Relaxed structures: Cu5AuSn2

In Cu5AuSn2, every Cu atom was replaced by Ni, Pd or Ag. Each began in the structure of Cu5AuSn2, and the atoms and the lattice relaxed within its symmetry.

Cu5AuSn2 (Amm2), relaxed in revTPSS (VASP):
{"group": "Amm2", "cell": {"a": 4.31, "b": 5.651, "c": 9.58}, "sites": [["Au", "2a", 0, 0, 0.8389], ["Cu", "2b", 0.5, 0, 0.1569], ["Cu", "4d", 0, 0.2285, 0.0822], ["Cu", "4e", 0.5, 0.2401, 0.9244], ["Sn", "2a", 0, 0, 0.3346], ["Sn", "2b", 0.5, 0, 0.6564]]}

Cu5AuSn2 (Amm2), relaxed in PBE (CP2K):
{"group": "Amm2", "cell": {"a": 4.332, "b": 5.88, "c": 9.972}, "sites": [["Au", "2a", 0, 0, 0.8386], ["Cu", "2b", 0.5, 0, 0.154], ["Cu", "4d", 0, 0.2203, 0.0804], ["Cu", "4e", 0.5, 0.2338, 0.9288], ["Sn", "2a", 0, 0, 0.3341], ["Sn", "2b", 0.5, 0, 0.6548]]}

Ni5AuSn2 (Amm2), relaxed in PBE (CP2K):
{"group": "Amm2", "cell": {"a": 4.375, "b": 5.615, "c": 9.319}, "sites": [["Au", "2a", 0, 0, 0.8509], ["Ni", "2b", 0.5, 0, 0.1524], ["Ni", "4d", 0, 0.2445, 0.0883], ["Ni", "4e", 0.5, 0.2496, 0.4165], ["Sn", "2a", 0, 0, 0.3326], ["Sn", "2b", 0.5, 0, 0.6545]]}

Pd5AuSn2 (Amm2), relaxed in PBE (CP2K):
{"group": "Amm2", "cell": {"a": 4.73, "b": 5.862, "c": 9.93}, "sites": [["Au", "2a", 0, 0, 0.8467], ["Pd", "2b", 0.5, 0, 0.1603], ["Pd", "4d", 0, 0.246, 0.5889], ["Pd", "4e", 0.5, 0.2487, 0.4117], ["Sn", "2a", 0, 0, 0.3329], ["Sn", "2b", 0.5, 0, 0.6589]]}

Ag5AuSn2 (Amm2), relaxed in revTPSS (VASP):
{"group": "Amm2", "cell": {"a": 4.754, "b": 5.927, "c": 10.322}, "sites": [["Ag", "2b", 0.5, 0, 0.1659], ["Ag", "4d", 0, 0.2437, 0.0802], ["Ag", "4e", 0.5, 0.2464, 0.9201], ["Au", "2a", 0, 0, 0.8331], ["Sn", "2a", 0, 0, 0.332], ["Sn", "2b", 0.5, 0, 0.6685]]}

Ag5AuSn2 (Amm2), relaxed in PBE (CP2K):
{"group": "Amm2", "cell": {"a": 4.841, "b": 6.099, "c": 10.615}, "sites": [["Ag", "2b", 0.5, 0, 0.1651], ["Ag", "4d", 0, 0.241, 0.0791], ["Ag", "4e", 0.5, 0.2445, 0.9211], ["Au", "2a", 0, 0, 0.8338], ["Sn", "2a", 0, 0, 0.3317], ["Sn", "2b", 0.5, 0, 0.6692]]}

Ni5AuSn2 (Amm2), held on the lattice of Cu5AuSn2, relaxed in PBEsol (VASP):
{"group": "Amm2", "cell": {"a": 4.282, "b": 5.693, "c": 9.685}, "sites": [["Au", "2a", 0, 0, 0.8533], ["Ni", "2b", 0.5, 0, 0.1508], ["Ni", "4d", 0, 0.2421, 0.087], ["Ni", "4e", 0.5, 0.2412, 0.4202], ["Sn", "2a", 0, 0, 0.3275], ["Sn", "2b", 0.5, 0, 0.654]]}

Ni5AuSn2 (Amm2), held on the lattice of Cu5AuSn2, relaxed in PBE (CP2K):
{"group": "Amm2", "cell": {"a": 4.332, "b": 5.88, "c": 9.975}, "sites": [["Au", "2a", 0, 0, 0.8554], ["Ni", "2b", 0.5, 0, 0.1447], ["Ni", "4d", 0, 0.2355, 0.0866], ["Ni", "4e", 0.5, 0.2414, 0.4232], ["Sn", "2a", 0, 0, 0.3264], ["Sn", "2b", 0.5, 0, 0.654]]}
